Relaxed structures: Ga2Al4N3P3

In Ga2Al4N3P3, one Ga atom in 4 (4-fold site) was replaced by Si, Fe or Cd. All runs used one cell of 24 atoms, in which the atoms and the lattice relaxed.

Ga2Al4N3P3 (Cm), relaxed in r2SCAN+rVV10:
{"group": "Cm", "cell": {"a": 18.105, "b": 3.485, "c": 5.695, "beta": 90.26}, "sites": [["Al", "2a", 0.0549, 0.5, 0.4539], ["Al", "2a", 0.0942, 0, 0.0324], ["Al", "2a", 0.2938, 0.5, 0.9628], ["Al", "2a", 0.3754, 0.5, 0.4596], ["Ga", "2a", 0.2382, 0, 0.5308], ["Ga", "2a", 0.4409, 0, 0.0325], ["N", "2a", 0.0483, 0.5, 0.1235], ["N", "2a", 0.2867, 0.5, 0.6295], ["N", "2a", 0.3878, 0.5, 0.1256], ["P", "2a", 0.1151, 0, 0.6273], ["P", "2a", 0.2248, 0, 0.1212], ["P", "2a", 0.4399, 0, 0.6209]]}

Si substituting for Ga (4-fold site) in Ga2Al4N3P3 (Cm), 1 in 4, relaxed in r2SCAN:
24
Lattice="0.028 -3.5301 5.6638 -0.0252 -3.5298 -5.6636 8.9888 -1.7686 0.0427" pbc="T T T"
N 2.008 -3.531 -4.959
Al 7.918 -3.558 -3.071
Al 2.237 -3.475 -3.061
Ga 4.644 -5.325 -2.578
P 1.162 -5.296 -2.155
P 0.998 -1.752 -2.167
N 3.862 -3.244 -2.102
P 6.899 -5.32 -2.047
Al 3.734 -7.102 -0.191
Al 3.731 -3.483 -0.202
Ga 1.083 -5.299 0.189
Ga 1.074 -1.762 0.181
Al 7.295 -1.78 0.215
Al 7.306 -5.296 0.25
N 8.116 -7.08 0.719
N 2.032 -3.526 0.698
N 8.122 -3.527 0.746
P 4.928 -5.288 0.756
P 4.974 -1.765 0.757
Al 2.269 -3.575 2.595
Al 8.037 -3.523 2.625
Si 4.687 -5.287 3.033
P 6.871 -5.294 3.548
N 3.895 -3.794 3.564

Si substituting for Ga (4-fold site) in Ga2Al4N3P3 (Cm), 1 in 4, relaxed in PBEsol:
24
Lattice="0.0307 -3.5213 5.6649 -0.0287 -3.5207 -5.6645 8.9722 -1.7632 0.0477" pbc="T T T"
N 1.994 -3.522 -4.962
Al 7.896 -3.553 -3.071
Al 2.229 -3.465 -3.066
Ga 4.622 -5.3 -2.586
P 0.99 -1.749 -2.156
P 1.16 -5.283 -2.147
N 3.863 -3.262 -2.106
P 6.868 -5.306 -2.034
Al 3.721 -7.078 -0.193
Al 3.719 -3.479 -0.202
Ga 1.085 -5.285 0.199
Ga 1.079 -1.758 0.192
Al 7.294 -1.776 0.22
Al 7.301 -5.28 0.264
N 8.104 -7.061 0.717
N 2.021 -3.518 0.696
N 8.111 -3.516 0.746
P 4.926 -5.275 0.764
P 4.968 -1.76 0.752
Al 2.264 -3.569 2.59
Al 8.024 -3.508 2.629
Si 4.679 -5.274 3.04
P 6.859 -5.279 3.554
N 3.895 -3.764 3.563

Si substituting for Ga (4-fold site) in Ga2Al4N3P3 (Cm), 1 in 4, relaxed in r2SCAN+rVV10:
24
Lattice="0.0294 -3.5217 5.6569 -0.0271 -3.521 -5.6565 8.9704 -1.7637 0.0454" pbc="T T T"
N 2 -3.523 -4.954
Al 2.232 -3.467 -3.058
Al 7.899 -3.55 -3.065
Ga 4.628 -5.307 -2.571
P 1.157 -5.283 -2.15
P 0.994 -1.748 -2.162
N 3.856 -3.242 -2.1
P 6.878 -5.307 -2.04
Al 3.727 -7.083 -0.191
Al 3.723 -3.476 -0.202
Ga 1.081 -5.286 0.19
Ga 1.073 -1.758 0.182
Al 7.283 -1.776 0.217
Al 7.294 -5.282 0.253
N 8.1 -7.062 0.72
N 2.026 -3.518 0.697
N 8.107 -3.518 0.746
P 4.921 -5.276 0.757
P 4.964 -1.761 0.759
Al 2.265 -3.566 2.591
Al 8.021 -3.513 2.625
Si 4.68 -5.274 3.03
P 6.858 -5.28 3.548
N 3.889 -3.781 3.56

Fe substituting for Ga (4-fold site) in Ga2Al4N3P3 (Cm), 1 in 4, spin-polarized, relaxed in r2SCAN:
24
Lattice="0.0106 -3.5001 5.6859 -0.0099 -3.5006 -5.6862 9.0677 -1.751 0.0165" pbc="T T T"
N 2.027 -3.5 -4.975
Al 2.265 -3.508 -3.073
Al 8.08 -3.503 -3.094
Ga 4.751 -5.248 -2.668
P 1.077 -5.252 -2.17
P 1.108 -1.749 -2.163
P 6.983 -5.249 -2.111
N 3.868 -3.551 -2.093
Al 3.741 -6.974 -0.202
Al 3.741 -3.526 -0.201
Ga 1.071 -5.25 0.177
Al 7.354 -5.253 0.202
Ga 1.076 -1.751 0.181
Al 7.364 -1.751 0.171
N 8.193 -7.004 0.71
N 2.038 -3.502 0.711
N 8.191 -3.5 0.705
P 4.993 -1.75 0.666
P 5 -5.25 0.781
Al 2.279 -3.493 2.613
Al 8.07 -3.501 2.586
Fe 4.69 -5.25 3.116
P 6.972 -5.256 3.548
N 3.881 -3.448 3.593

Fe substituting for Ga (4-fold site) in Ga2Al4N3P3 (Cm), 1 in 4, spin-polarized, relaxed in PBEsol (doubtful):
24
Lattice="-0.0164 -3.4625 5.6509 0.0191 -3.4615 -5.6503 9.0598 -1.7345 -0.0281" pbc="T T T"
N 2.068 -3.459 -4.953
Al 2.292 -3.455 -3.061
Al 8.071 -3.473 -3.149
Ga 4.775 -5.19 -2.697
P 1.069 -5.209 -2.173
P 6.982 -5.189 -2.099
N 3.883 -3.544 -2.077
P 1.093 -1.721 -2.143
Al 3.752 -6.864 -0.196
Al 3.744 -3.525 -0.199
Al 7.384 -1.736 0.026
Ga 1.081 -5.199 0.163
Al 7.352 -5.196 0.207
Ga 1.092 -1.727 0.187
N 8.206 -6.957 0.622
N 8.205 -3.436 0.62
P 5.035 -1.734 0.599
N 2.042 -3.468 0.693
P 5.039 -5.192 0.952
Al 8.028 -3.453 2.497
Al 2.296 -3.473 2.583
Fe 4.58 -5.195 3.171
P 6.806 -5.201 3.356
N 3.881 -3.382 3.575

Fe substituting for Ga (4-fold site) in Ga2Al4N3P3 (Cm), 1 in 4, spin-polarized, relaxed in r2SCAN+rVV10:
24
Lattice="0.0117 -3.4924 5.6784 -0.0109 -3.4929 -5.6787 9.0489 -1.7473 0.0181" pbc="T T T"
N 2.021 -3.492 -4.969
Al 2.261 -3.5 -3.071
Al 8.062 -3.496 -3.089
Ga 4.74 -5.237 -2.665
P 1.074 -5.24 -2.165
P 1.105 -1.746 -2.158
P 6.967 -5.238 -2.104
N 3.86 -3.544 -2.09
Al 3.734 -6.958 -0.202
Al 3.733 -3.519 -0.201
Ga 1.07 -5.239 0.177
Al 7.341 -5.241 0.204
Ga 1.075 -1.747 0.182
Al 7.351 -1.747 0.173
N 8.177 -6.989 0.709
N 2.032 -3.494 0.71
N 8.175 -3.492 0.705
P 4.984 -1.746 0.666
P 4.991 -5.239 0.784
Al 2.275 -3.485 2.608
Al 8.053 -3.493 2.584
Fe 4.678 -5.239 3.114
P 6.954 -5.245 3.545
N 3.875 -3.441 3.588

Cd substituting for Ga (4-fold site) in Ga2Al4N3P3 (Cm), 1 in 4, relaxed in r2SCAN:
24
Lattice="0.0053 -3.4422 5.7703 -0.0018 -3.4413 -5.7698 9.2851 -1.7255 0.006" pbc="T T T"
N 2.095 -3.438 -5.036
Al 8.325 -3.442 -3.156
Al 2.329 -3.471 -3.122
Ga 4.837 -5.16 -2.671
P 7.127 -5.162 -2.191
P 1.02 -5.141 -2.188
P 1.12 -1.736 -2.177
N 3.838 -3.609 -2.08
Al 3.791 -6.844 -0.234
Al 3.792 -3.481 -0.229
Al 7.574 -5.174 0.13
Ga 1.095 -5.16 0.181
Ga 1.1 -1.725 0.189
Al 7.571 -1.725 0.199
P 5.205 -5.165 0.626
N 8.427 -6.876 0.728
N 8.419 -3.465 0.713
N 2.1 -3.445 0.742
P 5.134 -1.719 0.718
Al 8.266 -3.46 2.595
Al 2.307 -3.406 2.661
Cd 4.891 -5.161 3.087
P 7.261 -5.186 3.679
N 3.832 -3.274 3.684

Cd substituting for Ga (4-fold site) in Ga2Al4N3P3 (Cm), 1 in 4, relaxed in PBEsol:
24
Lattice="0.0114 -3.4257 5.771 -0.0072 -3.4252 -5.7707 9.2753 -1.7184 0.0152" pbc="T T T"
N 2.088 -3.422 -5.037
Al 8.309 -3.421 -3.151
Al 2.323 -3.453 -3.125
Ga 4.829 -5.135 -2.665
P 1.009 -5.118 -2.18
P 7.109 -5.139 -2.184
P 1.107 -1.727 -2.166
N 3.834 -3.584 -2.078
Al 3.793 -6.817 -0.23
Al 3.793 -3.458 -0.225
Al 7.582 -5.152 0.133
Ga 1.103 -5.136 0.185
Ga 1.105 -1.717 0.197
Al 7.572 -1.718 0.213
P 5.215 -5.139 0.631
N 8.431 -6.844 0.73
N 8.422 -3.451 0.716
N 2.099 -3.429 0.742
P 5.141 -1.71 0.732
Al 8.252 -3.454 2.601
Al 2.308 -3.392 2.658
Cd 4.868 -5.135 3.075
P 7.22 -5.165 3.694
N 3.834 -3.264 3.687

Cd substituting for Ga (4-fold site) in Ga2Al4N3P3 (Cm), 1 in 4, relaxed in r2SCAN+rVV10:
24
Lattice="0.0074 -3.4318 5.7633 -0.0031 -3.4311 -5.763 9.2689 -1.7215 0.0086" pbc="T T T"
N 2.09 -3.428 -5.031
Al 8.309 -3.433 -3.151
Al 2.325 -3.461 -3.119
Ga 4.829 -5.144 -2.668
P 1.016 -5.126 -2.183
P 7.111 -5.148 -2.186
P 1.116 -1.731 -2.171
N 3.831 -3.597 -2.077
Al 3.786 -6.824 -0.233
Al 3.787 -3.47 -0.228
Al 7.565 -5.16 0.131
Ga 1.096 -5.145 0.181
Ga 1.1 -1.72 0.19
Al 7.559 -1.721 0.202
P 5.2 -5.149 0.627
N 8.415 -6.856 0.728
N 8.407 -3.457 0.714
N 2.097 -3.435 0.741
P 5.128 -1.714 0.72
Al 8.251 -3.453 2.593
Al 2.304 -3.397 2.656
Cd 4.88 -5.144 3.082
P 7.244 -5.172 3.68
N 3.826 -3.264 3.681
